Orthorhombic In3GaAl2Sb6 from first principles

The starting structure is that of AlSb (F-43m), with 1/2 of the Al replaced by In and 1/6 of the Al replaced by Ga in one ordered arrangement.

How was it computed?
The geometry is from r2SCAN (VASP, 450 eV cutoff) under symmetry constraints. Single-point runs followed with G0W0@r2SCAN (VASP).

Computing times, on virtual CPUs of a shared Intel Xeon server
Method | k-points | One run
r2SCAN (VASP) | 6×2×4 | 5.7 min on 2 CPUs
mBJ (VASP) | 6×2×4 | 47 min on 2 CPUs
mBEEF (VASP) | 6×2×4 | 6.6 min on 2 CPUs
SOGGA11-X (VASP) | 3×1×3 | 3.5 min on 6 CPUs
HSE06 (VASP) | 3×1×3 | 2.7 min on 6 CPUs
G0W0@r2SCAN (VASP) | 3×1×3 | 16 min on 16 CPUs
evGW@r2SCAN (VASP) | 3×1×2 | 17 min on 16 CPUs
One run is the wall time to compute the 12-atom cell from scratch, at fixed geometry with those k-points, plus any analysis of its bands, orbitals and charges, which differs between methods.

The G0W0@r2SCAN gap is rough, as its basis and k-mesh aren't fully converged. Spin-orbit coupling is left out of the properties listed below, though the crystal holds Sb. The thermal expansion is from quasi-harmonic theory to first order, for the perfect crystal. Against 74 measured crystals, r2SCAN's mean coefficient was typically 10% off, and one time in ten 30% or more. PBEsol's was no worse, at 9% and 21%. The phonons were computed in supercells, with k-meshes of their own. The learned potential's expansion is only a rough guide: typically 10% off PBEsol's, and at times a third or more.

Where are the atoms?
The crystal is orthorhombic, Pmm2 (No. 25), with a = 4.495 Å, b = 13.485 Å, c = 6.362 Å. Its sites are Al 2h (1/2, 0.1671, 0.500); Ga 1d (1/2, 1/2, 0.501); In 2g (0, 0.3340, 0.000), 1a (0, 0, 0.000); Sb 2h (1/2, 0.3341, 0.733), 2g (0, 0.1669, 0.266), 1c (1/2, 0, 0.733), 1b (0, 1/2, 0.268).

What does the calculation predict?
Property | r2SCAN | G0W0@r2SCAN
Band gap (eV) | 0.58 | 0.97
Formation energy (eV/atom) | −0.232 | n/a
Volume per atom (Å³) | 32.13 | n/a
Mean linear thermal expansion coefficient at 300 K (10⁻⁶/K) | 5.16 | n/a

In r2SCAN the gap is direct; the valence edge is mainly Sb p; the conduction edge is mainly Sb s and In s. evGW@r2SCAN tends to overestimate gaps. The self-consistent evGW@r2SCAN in the program VASP gives a band gap of 1.01 eV. SOGGA11-X typically makes a semiconductor's gap 1.6 eV too wide. The hybrid SOGGA11-X in the program VASP disagrees on the band gap, giving 2.35 eV. The machine-learned potential PET-OMAD-S disagrees on the mean linear thermal expansion coefficient at 300 K, giving 1.29 × 10⁻⁶/K.

What is known of its stability?
At 0 K, r2SCAN finds no imaginary vibration at the zone centre.